Computed properties of Rb2PuCl6 (P-3m1)

Rb2PuCl6 was built from Cs2PuCl6 (P-3m1) by replacing Cs by Rb.

Our DFT code relaxed the cell in PBEsol, with our DFT code's soft PAW datasets, plane waves to 420 eV, Gaussian smearing of 0.02 eV. A copy was also relaxed with the hybrid HSE06 (our DFT code).

Computing times, on virtual CPUs of a shared AMD EPYC server
Method | k-points | One run
PBEsol (our DFT code) | 4×4×4 | 49 s on 1 CPU
HLE17 (VASP) | 4×4×4 | not given
HISS (our DFT code) | 3×3×3 | 2.5 min on 8 CPUs
HSE06 (our DFT code) | 3×3×3 | 2.3 min on 6 CPUs
One run is the wall time to compute the 9-atom cell from scratch, at fixed geometry with those k-points, plus any analysis of its bands, orbitals and charges, which differs between methods. Semilocal runs correct the energies, forces and stresses of HISS (our DFT code) and HSE06 (our DFT code) for a coarse k-mesh, and a single run's time leaves them out.

In compounds of U, Np and Pu the orbital moment opposes the spin and is usually the larger, so a spin moment doesn't compare with a measured moment. Spin-orbit coupling is strong in a 5f shell, and a method leaves it out unless its name or settings say otherwise. Spin-orbit coupling splits 5f bands by about 1 eV, so the gaps, masses and densities of states of a method without it are rough. Energies that count from Pu use its fcc form with parallel spins, and not the stable α phase. PBEsol: Without a Hubbard U, the 5f levels lie too near the Fermi level, and PBEsol's volumes for magnetic 5f compounds are typically 4 to 5% below the measured ones. HSE06: A partly filled 5f shell can settle in one of several states, which need not be the lowest, nor the same in every cell. The HSE06 k-mesh is coarse, which can put its gap about 0.05 eV off. Bulk Rb2PuCl6 was computed with parallel spins. At its relaxed geometry under PBEsol, the lower of two antiparallel starts ends within 15 meV per magnetic atom, so the true order is left open.

data_Rb2PuCl6
_symmetry_space_group_name_H-M 'P-3m1'
_symmetry_Int_Tables_number 164
_cell_length_a 7.234
_cell_length_b 7.234
_cell_length_c 5.883
_cell_angle_alpha 90
_cell_angle_beta 90
_cell_angle_gamma 120
loop_
_atom_site_label
_atom_site_fract_x
_atom_site_fract_y
_atom_site_fract_z
Cl1 0.1707 0.3414 0.2411
Rb1 0.6667 0.3333 0.2534
Pu1 0 0 0

Band gap (eV): PBEsol gives 0.31, HSE06 gives 2.87
Formation energy (eV/atom): PBEsol gives −1.959
Spin moment per atom (μB): PBEsol gives 0.44, HSE06 gives 0.44
Volume per atom (Å³): PBEsol gives 29.62, HSE06 gives 32.03

In PBEsol the valence edge is mainly Pu f and Cl p; the conduction edge is mainly Pu f. The hybrid HISS in our DFT code disagrees on the band gap, giving 3.85 eV. r2SCAN in our DFT code has no result, as its electronic state failed the program's own checks.

A sample of this composition has been made, with a cell that fits P63mc (Morss et al., 1988).

At 0 K, PBEsol finds it unstable, with imaginary vibration at the zone centre (down to 27i cm⁻¹).